Relaxed structures: Ni7Al

Biaxial strain was applied to Ni7Al in the (100) plane. Positive strain is tensile. The atoms and the rest of the lattice relaxed, so that the only stress is the imposed one.

Ni7Al (I4/mmm), -1.5% biaxial strain in the (100) plane, spin-polarized, relaxed in r2SCAN:
{"group": "Immm", "cell": {"a": 3.449, "b": 3.562, "c": 13.825}, "sites": [["Al", "2c", 0, 0, 0.5], ["Ni", "2a", 0, 0, 0], ["Ni", "4i", 0, 0, 0.2487], ["Ni", "4j", 0, 0.5, 0.1272], ["Ni", "4j", 0, 0.5, 0.3728]]}

Ni7Al (I4/mmm), -1.5% biaxial strain in the (100) plane, spin-polarized, relaxed in PBEsol:
{"group": "Immm", "cell": {"a": 3.436, "b": 3.55, "c": 13.755}, "sites": [["Al", "2c", 0, 0, 0.5], ["Ni", "2a", 0, 0, 0], ["Ni", "4i", 0, 0, 0.2489], ["Ni", "4j", 0, 0.5, 0.1271], ["Ni", "4j", 0, 0.5, 0.3729]]}

Ni7Al (I4/mmm), -1.5% biaxial strain in the (100) plane, spin-polarized, relaxed in HSE06 (doubtful):
{"group": "Immm", "cell": {"a": 3.461, "b": 3.585, "c": 14.097}, "sites": [["Al", "2c", 0, 0, 0.5], ["Ni", "2a", 0, 0, 0], ["Ni", "4i", 0, 0, 0.2488], ["Ni", "4j", 0, 0.5, 0.1273], ["Ni", "4j", 0, 0.5, 0.375]]}

Ni7Al (I4/mmm), -0.75% biaxial strain in the (100) plane, spin-polarized, relaxed in r2SCAN:
{"group": "Immm", "cell": {"a": 3.475, "b": 3.532, "c": 13.93}, "sites": [["Al", "2c", 0, 0, 0.5], ["Ni", "2a", 0, 0, 0], ["Ni", "4i", 0, 0, 0.2486], ["Ni", "4j", 0, 0.5, 0.1273], ["Ni", "4j", 0, 0.5, 0.3727]]}

Ni7Al (I4/mmm), -0.75% biaxial strain in the (100) plane, spin-polarized, relaxed in PBEsol:
{"group": "Immm", "cell": {"a": 3.462, "b": 3.519, "c": 13.859}, "sites": [["Al", "2c", 0, 0, 0.5], ["Ni", "2a", 0, 0, 0], ["Ni", "4i", 0, 0, 0.2489], ["Ni", "4j", 0, 0.5, 0.1271], ["Ni", "4j", 0, 0.5, 0.3728]]}

Ni7Al (I4/mmm), -0.75% biaxial strain in the (100) plane, spin-polarized, relaxed in HSE06 (doubtful):
{"group": "Immm", "cell": {"a": 3.488, "b": 3.55, "c": 14.204}, "sites": [["Al", "2c", 0, 0, 0.5], ["Ni", "2a", 0, 0, 0], ["Ni", "4i", 0, 0, 0.2489], ["Ni", "4j", 0, 0.5, 0.1273], ["Ni", "4j", 0, 0.5, 0.3752]]}

Ni7Al (I4/mmm), +0.75% biaxial strain in the (100) plane, spin-polarized, relaxed in r2SCAN:
{"group": "Immm", "cell": {"a": 3.47, "b": 3.527, "c": 14.141}, "sites": [["Al", "2c", 0, 0, 0.5], ["Ni", "2a", 0, 0, 0], ["Ni", "4i", 0, 0, 0.2485], ["Ni", "4j", 0, 0.5, 0.1274], ["Ni", "4j", 0, 0.5, 0.3726]]}

Ni7Al (I4/mmm), +0.75% biaxial strain in the (100) plane, spin-polarized, relaxed in PBEsol:
{"group": "Immm", "cell": {"a": 3.456, "b": 3.514, "c": 14.069}, "sites": [["Al", "2c", 0, 0, 0.5], ["Ni", "2a", 0, 0, 0], ["Ni", "4i", 0, 0, 0.2488], ["Ni", "4j", 0, 0.5, 0.1272], ["Ni", "4j", 0, 0.5, 0.3728]]}

Ni7Al (I4/mmm), +0.75% biaxial strain in the (100) plane, spin-polarized, relaxed in HSE06 (doubtful):
{"group": "Immm", "cell": {"a": 3.509, "b": 3.54, "c": 14.419}, "sites": [["Al", "2c", 0, 0, 0.5], ["Ni", "2a", 0, 0, 0], ["Ni", "4i", 0, 0, 0.249], ["Ni", "4j", 0, 0.5, 0.1274], ["Ni", "4j", 0, 0.5, 0.3755]]}

Ni7Al (I4/mmm), +1.5% biaxial strain in the (100) plane, spin-polarized, relaxed in r2SCAN:
{"group": "Immm", "cell": {"a": 3.438, "b": 3.554, "c": 14.246}, "sites": [["Al", "2c", 0, 0, 0.5], ["Ni", "2a", 0, 0, 0], ["Ni", "4i", 0, 0, 0.2484], ["Ni", "4j", 0, 0.5, 0.1274], ["Ni", "4j", 0, 0.5, 0.3726]]}

Ni7Al (I4/mmm), +1.5% biaxial strain in the (100) plane, spin-polarized, relaxed in PBEsol:
{"group": "Immm", "cell": {"a": 3.424, "b": 3.541, "c": 14.173}, "sites": [["Al", "2c", 0, 0, 0.5], ["Ni", "2a", 0, 0, 0], ["Ni", "4i", 0, 0, 0.2488], ["Ni", "4j", 0, 0.5, 0.1273], ["Ni", "4j", 0, 0.5, 0.3727]]}

Ni7Al (I4/mmm), +1.5% biaxial strain in the (100) plane, other dimensions held, spin-polarized, relaxed in r2SCAN:
{"group": "Immm", "cell": {"a": 3.501, "b": 3.554, "c": 14.246}, "sites": [["Al", "2c", 0, 0, 0.5], ["Ni", "2a", 0, 0, 0], ["Ni", "4i", 0, 0, 0.2484], ["Ni", "4j", 0, 0.5, 0.1275], ["Ni", "4j", 0, 0.5, 0.3725]]}

Ni7Al (I4/mmm), +1.5% biaxial strain in the (100) plane, other dimensions held, spin-polarized, relaxed in PBEsol:
{"group": "Immm", "cell": {"a": 3.488, "b": 3.541, "c": 14.173}, "sites": [["Al", "2c", 0, 0, 0.5], ["Ni", "2a", 0, 0, 0], ["Ni", "4i", 0, 0, 0.2488], ["Ni", "4j", 0, 0.5, 0.1274], ["Ni", "4j", 0, 0.5, 0.3726]]}

Ni7Al (I4/mmm), +1.5% biaxial strain in the (100) plane, other dimensions held, spin-polarized, relaxed in HSE06 (doubtful):
{"group": "Immm", "cell": {"a": 3.514, "b": 3.567, "c": 14.526}, "sites": [["Al", "2c", 0, 0, 0.5], ["Ni", "2a", 0, 0, 0], ["Ni", "4i", 0, 0, 0.249], ["Ni", "4j", 0, 0.5, 0.1275], ["Ni", "4j", 0, 0.5, 0.3758]]}
